ZrTiPt10 (C2/m)

ZrTiPt10 was derived from TiPt5 (Cmmm) by replacing 50% of the Ti by Zr in an ordered pattern.

How was it computed?
Structure relaxed by r2SCAN in the program VASP. Relaxed separately: PBEsol (VASP) and the machine-learned potential PET-OMat-S.

Computing times, on virtual CPUs of a shared Intel Xeon server
Method | k-points | One run
r2SCAN (VASP) | 6×6×6 | not given
r2SCAN (GPAW) | 6×6×6 | 7.9 min on 8 CPUs
PBEsol (VASP) | 6×6×6 | not given
SCAN+rVV10 (VASP) | 6×6×6 | not given
PET-OMat-S | n/a | under 1 s on 1 CPU
One run is the wall time to compute the 12-atom cell from scratch, at fixed geometry with those k-points, plus any analysis of its bands, orbitals and charges, which differs between methods.

The density of states is a broadened average over interpolated bands, and can be 20% or more from the value at the Fermi level itself.

Where are the atoms?
The crystal is monoclinic (C2/m). Its primitive cell in fractional coordinates:
a, b, c = 5.614, 5.614, 6.266 Å; α, β, γ = 102.64°, 77.36°, 88.83°
Zr 0 0 0
Ti 0.5 0.5 0
Pt 0.5 0 0
Pt 0 0.5 0
Pt 0.1738 0.8262 0.3234
Pt 0.6655 0.3345 0.3165
Pt 0.3345 0.6655 0.6835
Pt 0.8262 0.1738 0.6766
Pt 0.3353 0.1681 0.6665
Pt 0.8319 0.6647 0.6665
Pt 0.6647 0.8319 0.3335
Pt 0.1681 0.3353 0.3335

What is known of its stability?
At 0 K, PET-OMat-S finds no imaginary vibration at the zone centre. Its r2SCAN energy of mixing from TiPt5 and ZrPt5 in the Cmmm structure is +7 meV/atom.

What does the calculation predict?
Formation energy (eV/atom): r2SCAN gives −0.705, PBEsol gives −0.664, PET-OMat-S gives −0.675
Volume per atom (Å³): r2SCAN gives 15.63, PBEsol gives 15.29, PET-OMat-S gives 15.87
Bulk modulus (GPa): PET-OMat-S gives 227
Density of states within 0.4 eV of E_F (states/eV per atom): r2SCAN gives 0.75, PBEsol gives 0.78

It has no band gap in r2SCAN, and the states at the Fermi level are mainly Pt d.